Relaxed structures: Zr4AuSnC2

In Zr4AuSnC2, one Au atom in 4 was replaced by Zn, Pd or Pt. All runs used one cell of 32 atoms, in which the atoms and the lattice relaxed.

Zn substituting for Au in Zr4AuSnC2 (P-6m2), 1 in 4, relaxed in r2SCAN:
{"group": "P-6m2", "cell": {"a": 6.711, "c": 14.385}, "sites": [["Au", "3j", 0.3342, 0.1671, 0], ["C", "2i", "2/3", "1/3", 0.244], ["C", "6n", 0.1665, 0.3329, 0.2445], ["Sn", "1b", 0, 0, 0.5], ["Sn", "3k", 0.5, 0.0001, 0.5], ["Zn", "1c", "1/3", "2/3", 0], ["Zr", "2g", 0, 0, 0.1541], ["Zr", "2h", "1/3", "2/3", 0.3317], ["Zr", "6n", 0.001, 0.5005, 0.156], ["Zr", "6n", 0.3333, 0.1667, 0.3313]]}

Zn substituting for Au in Zr4AuSnC2 (P-6m2), 1 in 4, relaxed in PBEsol:
{"group": "P-6m2", "cell": {"a": 6.636, "c": 14.306}, "sites": [["Au", "3j", 0.3331, 0.1666, 0], ["C", "2i", "2/3", "1/3", 0.244], ["C", "6n", 0.1665, 0.333, 0.2441], ["Sn", "1b", 0, 0, 0.5], ["Sn", "3k", 0.0001, 0.5, 0.5], ["Zn", "1c", "1/3", "2/3", 0], ["Zr", "2g", 0, 0, 0.1543], ["Zr", "2h", "1/3", "2/3", 0.3314], ["Zr", "6n", 0.0003, 0.5002, 0.1559], ["Zr", "6n", 0.3333, 0.1666, 0.3313]]}

Pd substituting for Au in Zr4AuSnC2 (P-6m2), 1 in 4, relaxed in r2SCAN:
{"group": "P-6m2", "cell": {"a": 6.705, "c": 14.344}, "sites": [["Au", "3j", 0.3362, 0.1681, 0], ["C", "2i", "2/3", "1/3", 0.2432], ["C", "6n", 0.1665, 0.333, 0.2437], ["Pd", "1c", "1/3", "2/3", 0], ["Sn", "1b", 0, 0, 0.5], ["Sn", "3k", 0.5, 0.0001, 0.5], ["Zr", "2g", 0, 0, 0.1545], ["Zr", "2h", "1/3", "2/3", 0.3309], ["Zr", "6n", 0.0015, 0.5007, 0.1536], ["Zr", "6n", 0.3334, 0.1667, 0.3308]]}

Pd substituting for Au in Zr4AuSnC2 (P-6m2), 1 in 4, relaxed in PBEsol:
{"group": "P-6m2", "cell": {"a": 6.624, "c": 14.284}, "sites": [["Au", "3j", 0.3364, 0.1682, 0], ["C", "2i", "2/3", "1/3", 0.2429], ["C", "6n", 0.1666, 0.3332, 0.2436], ["Pd", "1c", "1/3", "2/3", 0], ["Sn", "1b", 0, 0, 0.5], ["Sn", "3k", 0.5001, 0.0003, 0.5], ["Zr", "2g", 0, 0, 0.1546], ["Zr", "2h", "1/3", "2/3", 0.3311], ["Zr", "6n", 0.0017, 0.5009, 0.1539], ["Zr", "6n", 0.3334, 0.1667, 0.3309]]}

Pt substituting for Au in Zr4AuSnC2 (P-6m2), 1 in 4, relaxed in r2SCAN:
{"group": "P-6m2", "cell": {"a": 6.721, "c": 14.271}, "sites": [["Au", "3j", 0.3315, 0.1658, 0], ["C", "2i", "2/3", "1/3", 0.2421], ["C", "6n", 0.1669, 0.3337, 0.2432], ["Pt", "1c", "1/3", "2/3", 0], ["Sn", "1b", 0, 0, 0.5], ["Sn", "3k", 0.5006, 0.0011, 0.5], ["Zr", "2g", 0, 0, 0.1548], ["Zr", "2h", "1/3", "2/3", 0.3307], ["Zr", "6n", 0.004, 0.502, 0.1512], ["Zr", "6n", 0.3344, 0.1672, 0.3301]]}

Pt substituting for Au in Zr4AuSnC2 (P-6m2), 1 in 4, relaxed in PBEsol:
{"group": "P-6m2", "cell": {"a": 6.636, "c": 14.229}, "sites": [["Au", "3j", 0.3327, 0.1663, 0], ["C", "2i", "2/3", "1/3", 0.2418], ["C", "6n", 0.1669, 0.3338, 0.2433], ["Pt", "1c", "1/3", "2/3", 0], ["Sn", "1b", 0, 0, 0.5], ["Sn", "3k", 0.5006, 0.0011, 0.5], ["Zr", "2g", 0, 0, 0.155], ["Zr", "2h", "1/3", "2/3", 0.331], ["Zr", "6n", 0.0039, 0.5019, 0.1519], ["Zr", "6n", 0.3342, 0.1671, 0.3303]]}
